Relaxed structures: Mo6PtAg

In Mo6PtAg, every Ag atom was replaced by Al, Cu or Rh. Each began in the structure of Mo6PtAg, and the atoms and the lattice relaxed within its symmetry.

Mo6PtAg (Pm-3), relaxed in LDA (GPAW):
{"group": "Pm-3", "cell": {"a": 4.931}, "sites": [["Ag", "1a", 0, 0, 0], ["Mo", "6f", 0, 0.5, 0.2511], ["Pt", "1b", 0.5, 0.5, 0.5]]}

Mo6PtAg (Pm-3), relaxed in SCAN+rVV10 (VASP):
{"group": "Pm-3", "cell": {"a": 4.973}, "sites": [["Ag", "1a", 0, 0, 0], ["Mo", "6f", 0, 0.5, 0.2524], ["Pt", "1b", 0.5, 0.5, 0.5]]}

Mo6PtAg (Pm-3), relaxed in HSE06 (VASP):
{"group": "Pm-3", "cell": {"a": 4.977}, "sites": [["Ag", "1a", 0, 0, 0], ["Mo", "6f", 0, 0.5, 0.2492], ["Pt", "1b", 0.5, 0.5, 0.5]]}

Mo6PtAl (Pm-3), relaxed in PBEsol (VASP):
{"group": "Pm-3", "cell": {"a": 4.944}, "sites": [["Al", "1a", 0, 0, 0], ["Mo", "6f", 0, 0.5, 0.2459], ["Pt", "1b", 0.5, 0.5, 0.5]]}

Mo6PtAl (Pm-3), relaxed in LDA (GPAW):
{"group": "Pm-3", "cell": {"a": 4.905}, "sites": [["Al", "1a", 0, 0, 0], ["Mo", "6f", 0, 0.5, 0.2456], ["Pt", "1b", 0.5, 0.5, 0.5]]}

Mo6PtRh (Pm-3), relaxed in PBEsol (VASP):
{"group": "Pm-3", "cell": {"a": 4.945}, "sites": [["Mo", "6f", 0, 0.5, 0.2477], ["Pt", "1b", 0.5, 0.5, 0.5], ["Rh", "1a", 0, 0, 0]]}

Mo6PtRh (Pm-3), relaxed in LDA (GPAW):
{"group": "Pm-3", "cell": {"a": 4.908}, "sites": [["Mo", "6f", 0, 0.5, 0.2477], ["Pt", "1b", 0.5, 0.5, 0.5], ["Rh", "1a", 0, 0, 0]]}

Mo6PtRh (Pm-3), relaxed in SCAN+rVV10 (VASP):
{"group": "Pm-3", "cell": {"a": 4.944}, "sites": [["Mo", "6f", 0, 0.5, 0.248], ["Pt", "1b", 0.5, 0.5, 0.5], ["Rh", "1a", 0, 0, 0]]}

Mo6PtRh (Pm-3), relaxed in HSE06 (VASP):
{"group": "Pm-3", "cell": {"a": 4.947}, "sites": [["Mo", "6f", 0, 0.5, 0.2463], ["Pt", "1b", 0.5, 0.5, 0.5], ["Rh", "1a", 0, 0, 0]]}
